Computed properties of Ru3Pt5 (P4/mmm)

The starting structure is a calculated one from the Alexandria database (agm005534644).

Our DFT code relaxed the cell in r2SCAN, with our DFT code's soft PAW datasets, plane waves to 500 eV, Gaussian smearing of 0.1 eV. That geometry also served for the hybrid HSE06 (our DFT code). A copy was also relaxed with PBEsol (our DFT code) and the machine-learned potential PET-OMat-S.

Computing times, on virtual CPUs of a shared AMD EPYC server
Method | k-points | One run
r2SCAN (our DFT code) | 13×13×2 | 55 s on 1 CPU
r2SCAN (VASP) | 13×13×2 | not given
PBEsol (our DFT code) | 13×13×2 | 38 s on 1 CPU
r2SCAN (our DFT code, second run) | 13×13×2 | 36 s on 1 CPU
HSE06 (our DFT code) | 12×12×2 | 38 s on 6 CPUs
PET-OMat-S | n/a | under 1 s on 1 CPU
One run is the wall time to compute the 8-atom cell from scratch, at fixed geometry with those k-points, plus any analysis of its bands, orbitals and charges, which differs between methods.

HSE06 tends to make a metal's bands too wide and its moments too large, so a GGA is often nearer to measurement. The density of states is a broadened average over interpolated bands, and can be 20% or more from the value at the Fermi level itself.

data_Ru3Pt5
_symmetry_space_group_name_H-M 'P4/mmm'
_symmetry_Int_Tables_number 123
_cell_length_a 2.723
_cell_length_b 2.723
_cell_length_c 15.743
_cell_angle_alpha 90
_cell_angle_beta 90
_cell_angle_gamma 90
loop_
_atom_site_label
_atom_site_fract_x
_atom_site_fract_y
_atom_site_fract_z
Ru1 0 0 0
Ru2 0.5 0.5 0.376
Pt1 0 0 0.5
Pt2 0 0 0.2556
Pt3 0.5 0.5 0.1204

Formation energy (eV/atom): r2SCAN gives 0.021, PBEsol gives 0.016, PET-OMat-S gives 0.019
Volume per atom (Å³): r2SCAN gives 14.60, PBEsol gives 14.37, PET-OMat-S gives 14.90
Bulk modulus (GPa): PBEsol gives 307, PET-OMat-S gives 253
Density of states at E_F (states/eV per atom): r2SCAN gives 1.26, HSE06 gives 0.97, PBEsol gives 1.29
Shear modulus (GPa): PBEsol gives 139, PET-OMat-S gives 112
Debye temperature from elasticity (K): PBEsol gives 376, PET-OMat-S gives 339

It has no band gap in r2SCAN, and the states at the Fermi level are mainly Ru d and Pt d. It has none in HSE06 either.

At 0 K, PBEsol finds no imaginary vibration at the zone centre. In r2SCAN it is unstable against its elements.